Relaxed structures: HfTaTeSSe2

Biaxial strain was applied to HfTaTeSSe2 in the (001) plane. Positive strain is tensile. Indices refer to the conventional cell of the ordered crystal (Pm). The atoms and the rest of the lattice relaxed, so that the only stress is the imposed one.

HfTaTeSSe2 (Pm), relaxed in r2SCAN+rVV10:
{"group": "Pm", "cell": {"a": 6.287, "b": 3.62, "c": 25.325, "beta": 90.06}, "sites": [["Hf", "1a", 0.0003, 0, 0.5162], ["Hf", "1a", 0.9993, 0, 0.9856], ["Hf", "1b", 0.4995, 0.5, 0.2536], ["Hf", "1b", 0.4999, 0.5, 0.7484], ["S", "1a", 0.6569, 0, 0.9314], ["S", "1a", 0.6766, 0, 0.6934], ["S", "1b", 0.1577, 0.5, 0.694], ["S", "1b", 0.1757, 0.5, 0.9307], ["Se", "1a", 0.3256, 0, 0.3147], ["Se", "1a", 0.328, 0, 0.813], ["Se", "1a", 0.3373, 0, 0.0504], ["Se", "1a", 0.3422, 0, 0.576], ["Se", "1b", 0.8263, 0.5, 0.577], ["Se", "1b", 0.8275, 0.5, 0.0504], ["Se", "1b", 0.8383, 0.5, 0.8131], ["Se", "1b", 0.841, 0.5, 0.3136], ["Ta", "1a", 0.0008, 0, 0.7502], ["Ta", "1a", 0.999, 0, 0.2513], ["Ta", "1b", 0.5, 0.5, 0.5138], ["Ta", "1b", 0.5002, 0.5, 0.9874], ["Te", "1a", 0.6651, 0, 0.4404], ["Te", "1a", 0.6691, 0, 0.1774], ["Te", "1b", 0.1638, 0.5, 0.178], ["Te", "1b", 0.1701, 0.5, 0.44]]}

HfTaTeSSe2 (Pm), relaxed in rVV10:
{"group": "Pm", "cell": {"a": 6.364, "b": 3.666, "c": 25.339, "beta": 90.03}, "sites": [["Hf", "1a", 0.0004, 0, 0.5166], ["Hf", "1a", 0.9992, 0, 0.9848], ["Hf", "1b", 0.4997, 0.5, 0.7483], ["Hf", "1b", 0.4997, 0.5, 0.2534], ["S", "1a", 0.6568, 0, 0.9303], ["S", "1a", 0.6761, 0, 0.6929], ["S", "1b", 0.1577, 0.5, 0.6935], ["S", "1b", 0.1752, 0.5, 0.9296], ["Se", "1a", 0.326, 0, 0.3156], ["Se", "1a", 0.3282, 0, 0.8142], ["Se", "1a", 0.3367, 0, 0.0511], ["Se", "1a", 0.342, 0, 0.5775], ["Se", "1b", 0.8266, 0.5, 0.5785], ["Se", "1b", 0.8278, 0.5, 0.051], ["Se", "1b", 0.8377, 0.5, 0.8143], ["Se", "1b", 0.8408, 0.5, 0.3146], ["Ta", "1a", 0.0012, 0, 0.7504], ["Ta", "1a", 0.9989, 0, 0.2511], ["Ta", "1b", 0.4999, 0.5, 0.5142], ["Ta", "1b", 0.5005, 0.5, 0.987], ["Te", "1a", 0.6655, 0, 0.4395], ["Te", "1a", 0.6691, 0, 0.176], ["Te", "1b", 0.1643, 0.5, 0.1765], ["Te", "1b", 0.17, 0.5, 0.4391]]}

HfTaTeSSe2 (Pm), -1.2% biaxial strain in the (001) plane, relaxed in r2SCAN+rVV10:
{"group": "Pm", "cell": {"a": 6.211, "b": 3.576, "c": 25.471, "beta": 90.05}, "sites": [["Hf", "1a", 0, 0, 0.5162], ["Hf", "1a", 0.9996, 0, 0.9855], ["Hf", "1b", 0.4993, 0.5, 0.2536], ["Hf", "1b", 0.5, 0.5, 0.7484], ["S", "1a", 0.6573, 0, 0.9309], ["S", "1a", 0.6764, 0, 0.6928], ["S", "1b", 0.158, 0.5, 0.6935], ["S", "1b", 0.1757, 0.5, 0.9301], ["Se", "1a", 0.326, 0, 0.3152], ["Se", "1a", 0.3282, 0, 0.8133], ["Se", "1a", 0.3372, 0, 0.0506], ["Se", "1a", 0.3417, 0, 0.5765], ["Se", "1b", 0.8265, 0.5, 0.5775], ["Se", "1b", 0.8278, 0.5, 0.0507], ["Se", "1b", 0.8379, 0.5, 0.8133], ["Se", "1b", 0.8407, 0.5, 0.314], ["Ta", "1a", 0.0008, 0, 0.7501], ["Ta", "1a", 0.999, 0, 0.2514], ["Ta", "1b", 0.4998, 0.5, 0.5139], ["Ta", "1b", 0.5003, 0.5, 0.9873], ["Te", "1a", 0.6652, 0, 0.4403], ["Te", "1a", 0.6689, 0, 0.1772], ["Te", "1b", 0.1641, 0.5, 0.1779], ["Te", "1b", 0.1697, 0.5, 0.4397]]}

HfTaTeSSe2 (Pm), -1.2% biaxial strain in the (001) plane, relaxed in rVV10:
{"group": "Pm", "cell": {"a": 6.288, "b": 3.622, "c": 25.516, "beta": 90.03}, "sites": [["Hf", "1a", 0.0004, 0, 0.5167], ["Hf", "1a", 0.9992, 0, 0.9848], ["Hf", "1b", 0.4996, 0.5, 0.7482], ["Hf", "1b", 0.4996, 0.5, 0.2534], ["S", "1a", 0.657, 0, 0.9299], ["S", "1a", 0.6759, 0, 0.6924], ["S", "1b", 0.1577, 0.5, 0.693], ["S", "1b", 0.1751, 0.5, 0.9291], ["Se", "1a", 0.3264, 0, 0.316], ["Se", "1a", 0.3283, 0, 0.8143], ["Se", "1a", 0.3364, 0, 0.0512], ["Se", "1a", 0.3417, 0, 0.578], ["Se", "1b", 0.8271, 0.5, 0.579], ["Se", "1b", 0.8279, 0.5, 0.0512], ["Se", "1b", 0.8372, 0.5, 0.8144], ["Se", "1b", 0.8405, 0.5, 0.315], ["Ta", "1a", 0.001, 0, 0.7502], ["Ta", "1a", 0.999, 0, 0.2512], ["Ta", "1b", 0.5001, 0.5, 0.5144], ["Ta", "1b", 0.5003, 0.5, 0.9869], ["Te", "1a", 0.6659, 0, 0.4395], ["Te", "1a", 0.669, 0, 0.1758], ["Te", "1b", 0.1646, 0.5, 0.1764], ["Te", "1b", 0.17, 0.5, 0.439]]}

HfTaTeSSe2 (Pm), +1.2% biaxial strain in the (001) plane, relaxed in r2SCAN+rVV10:
{"group": "Pm", "cell": {"a": 6.362, "b": 3.663, "c": 25.168, "beta": 90.06}, "sites": [["Hf", "1a", 0.0003, 0, 0.5162], ["Hf", "1a", 0.9992, 0, 0.9857], ["Hf", "1b", 0.4995, 0.5, 0.2535], ["Hf", "1b", 0.4999, 0.5, 0.7484], ["S", "1a", 0.6566, 0, 0.932], ["S", "1a", 0.6768, 0, 0.6939], ["S", "1b", 0.1577, 0.5, 0.6945], ["S", "1b", 0.1757, 0.5, 0.9312], ["Se", "1a", 0.3253, 0, 0.3142], ["Se", "1a", 0.3279, 0, 0.8128], ["Se", "1a", 0.3375, 0, 0.0502], ["Se", "1a", 0.3426, 0, 0.5756], ["Se", "1b", 0.8259, 0.5, 0.5766], ["Se", "1b", 0.8272, 0.5, 0.0502], ["Se", "1b", 0.8387, 0.5, 0.8128], ["Se", "1b", 0.8414, 0.5, 0.3131], ["Ta", "1a", 0.001, 0, 0.7503], ["Ta", "1a", 0.9988, 0, 0.2512], ["Ta", "1b", 0.4997, 0.5, 0.5137], ["Ta", "1b", 0.5002, 0.5, 0.9876], ["Te", "1a", 0.6648, 0, 0.4405], ["Te", "1a", 0.6694, 0, 0.1776], ["Te", "1b", 0.1635, 0.5, 0.1781], ["Te", "1b", 0.1703, 0.5, 0.4401]]}

HfTaTeSSe2 (Pm), +1.2% biaxial strain in the (001) plane, relaxed in rVV10:
{"group": "Pm", "cell": {"a": 6.44, "b": 3.71, "c": 25.167, "beta": 90.03}, "sites": [["Hf", "1a", 0.0006, 0, 0.5167], ["Hf", "1a", 0.9989, 0, 0.9849], ["Hf", "1b", 0.4995, 0.5, 0.7482], ["Hf", "1b", 0.4998, 0.5, 0.2534], ["S", "1a", 0.6564, 0, 0.9309], ["S", "1a", 0.6761, 0, 0.6934], ["S", "1b", 0.1574, 0.5, 0.6939], ["S", "1b", 0.1751, 0.5, 0.9302], ["Se", "1a", 0.3257, 0, 0.3152], ["Se", "1a", 0.3279, 0, 0.8139], ["Se", "1a", 0.3368, 0, 0.0509], ["Se", "1a", 0.3426, 0, 0.5772], ["Se", "1b", 0.8264, 0.5, 0.5781], ["Se", "1b", 0.8274, 0.5, 0.0509], ["Se", "1b", 0.838, 0.5, 0.814], ["Se", "1b", 0.8412, 0.5, 0.3141], ["Ta", "1a", 0.0013, 0, 0.7504], ["Ta", "1a", 0.9988, 0, 0.2509], ["Ta", "1b", 0.5, 0.5, 0.5141], ["Ta", "1b", 0.5005, 0.5, 0.9871], ["Te", "1a", 0.6655, 0, 0.4396], ["Te", "1a", 0.6695, 0, 0.1761], ["Te", "1b", 0.1641, 0.5, 0.1766], ["Te", "1b", 0.1704, 0.5, 0.4393]]}

HfTaTeSSe2 (Pm), +2.4% biaxial strain in the (001) plane, relaxed in r2SCAN+rVV10:
{"group": "Pm", "cell": {"a": 6.438, "b": 3.707, "c": 24.998, "beta": 90.06}, "sites": [["Hf", "1a", 0.0003, 0, 0.5162], ["Hf", "1a", 0.999, 0, 0.9857], ["Hf", "1b", 0.4994, 0.5, 0.2536], ["Hf", "1b", 0.4999, 0.5, 0.7485], ["S", "1a", 0.6564, 0, 0.9326], ["S", "1a", 0.6768, 0, 0.6944], ["S", "1b", 0.1576, 0.5, 0.695], ["S", "1b", 0.1757, 0.5, 0.9318], ["Se", "1a", 0.3249, 0, 0.3139], ["Se", "1a", 0.3277, 0, 0.8125], ["Se", "1a", 0.3378, 0, 0.0501], ["Se", "1a", 0.3432, 0, 0.575], ["Se", "1b", 0.8256, 0.5, 0.5761], ["Se", "1b", 0.827, 0.5, 0.05], ["Se", "1b", 0.8391, 0.5, 0.8126], ["Se", "1b", 0.8418, 0.5, 0.3128], ["Ta", "1a", 0.0011, 0, 0.7503], ["Ta", "1a", 0.9984, 0, 0.251], ["Ta", "1b", 0.4994, 0.5, 0.5134], ["Ta", "1b", 0.5002, 0.5, 0.9877], ["Te", "1a", 0.6649, 0, 0.4405], ["Te", "1a", 0.6697, 0, 0.1778], ["Te", "1b", 0.1635, 0.5, 0.1782], ["Te", "1b", 0.1706, 0.5, 0.4403]]}

HfTaTeSSe2 (Pm), +2.4% biaxial strain in the (001) plane, relaxed in rVV10:
{"group": "Pm", "cell": {"a": 6.517, "b": 3.754, "c": 24.987, "beta": 90.02}, "sites": [["Hf", "1a", 0.0007, 0, 0.5168], ["Hf", "1a", 0.9988, 0, 0.9848], ["Hf", "1b", 0.4994, 0.5, 0.7482], ["Hf", "1b", 0.4999, 0.5, 0.2534], ["S", "1a", 0.6563, 0, 0.9314], ["S", "1a", 0.6761, 0, 0.6939], ["S", "1b", 0.1573, 0.5, 0.6944], ["S", "1b", 0.1752, 0.5, 0.9307], ["Se", "1a", 0.3254, 0, 0.3147], ["Se", "1a", 0.3277, 0, 0.8137], ["Se", "1a", 0.3371, 0, 0.0507], ["Se", "1a", 0.343, 0, 0.5768], ["Se", "1b", 0.8261, 0.5, 0.5777], ["Se", "1b", 0.8272, 0.5, 0.0507], ["Se", "1b", 0.8383, 0.5, 0.8138], ["Se", "1b", 0.8416, 0.5, 0.3138], ["Ta", "1a", 0.0013, 0, 0.7504], ["Ta", "1a", 0.9986, 0, 0.2508], ["Ta", "1b", 0.4997, 0.5, 0.514], ["Ta", "1b", 0.5007, 0.5, 0.9872], ["Te", "1a", 0.6653, 0, 0.4397], ["Te", "1a", 0.6697, 0, 0.1762], ["Te", "1b", 0.164, 0.5, 0.1766], ["Te", "1b", 0.1706, 0.5, 0.4395]]}

HfTaTeSSe2 (Pm), +2.4% biaxial strain in the (001) plane, other dimensions held, relaxed in r2SCAN+rVV10:
{"group": "Pm", "cell": {"a": 6.438, "b": 3.707, "c": 25.319, "beta": 90.05}, "sites": [["Hf", "1a", 0.0004, 0, 0.5161], ["Hf", "1a", 0.999, 0, 0.9858], ["Hf", "1b", 0.4993, 0.5, 0.2537], ["Hf", "1b", 0.4998, 0.5, 0.7484], ["S", "1a", 0.6564, 0, 0.9332], ["S", "1a", 0.6767, 0, 0.6949], ["S", "1b", 0.1575, 0.5, 0.6955], ["S", "1b", 0.1757, 0.5, 0.9324], ["Se", "1a", 0.3248, 0, 0.3133], ["Se", "1a", 0.3275, 0, 0.8117], ["Se", "1a", 0.3378, 0, 0.0494], ["Se", "1a", 0.3434, 0, 0.5743], ["Se", "1b", 0.8258, 0.5, 0.5754], ["Se", "1b", 0.8268, 0.5, 0.0493], ["Se", "1b", 0.839, 0.5, 0.8118], ["Se", "1b", 0.8419, 0.5, 0.3121], ["Ta", "1a", 0.001, 0, 0.7502], ["Ta", "1a", 0.9983, 0, 0.2511], ["Ta", "1b", 0.4996, 0.5, 0.5134], ["Ta", "1b", 0.5002, 0.5, 0.9877], ["Te", "1a", 0.665, 0, 0.4414], ["Te", "1a", 0.6696, 0, 0.1787], ["Te", "1b", 0.1635, 0.5, 0.1792], ["Te", "1b", 0.1708, 0.5, 0.441]]}

HfTaTeSSe2 (Pm), +2.4% biaxial strain in the (001) plane, other dimensions held, relaxed in rVV10:
{"group": "Pm", "cell": {"a": 6.517, "b": 3.754, "c": 25.339, "beta": 90.03}, "sites": [["Hf", "1a", 0.0003, 0, 0.5166], ["Hf", "1a", 0.999, 0, 0.9849], ["Hf", "1b", 0.4997, 0.5, 0.2535], ["Hf", "1b", 0.4998, 0.5, 0.7482], ["S", "1a", 0.6564, 0, 0.9321], ["S", "1a", 0.6763, 0, 0.6945], ["S", "1b", 0.1575, 0.5, 0.695], ["S", "1b", 0.1753, 0.5, 0.9315], ["Se", "1a", 0.3253, 0, 0.3141], ["Se", "1a", 0.3279, 0, 0.8129], ["Se", "1a", 0.3373, 0, 0.05], ["Se", "1a", 0.3428, 0, 0.5758], ["Se", "1b", 0.8259, 0.5, 0.5768], ["Se", "1b", 0.8273, 0.5, 0.05], ["Se", "1b", 0.8386, 0.5, 0.813], ["Se", "1b", 0.8416, 0.5, 0.3131], ["Ta", "1a", 0.0016, 0, 0.7504], ["Ta", "1a", 0.9985, 0, 0.2509], ["Ta", "1b", 0.4994, 0.5, 0.5138], ["Ta", "1b", 0.5008, 0.5, 0.9873], ["Te", "1a", 0.665, 0, 0.4405], ["Te", "1a", 0.6696, 0, 0.1772], ["Te", "1b", 0.1638, 0.5, 0.1777], ["Te", "1b", 0.1703, 0.5, 0.4401]]}
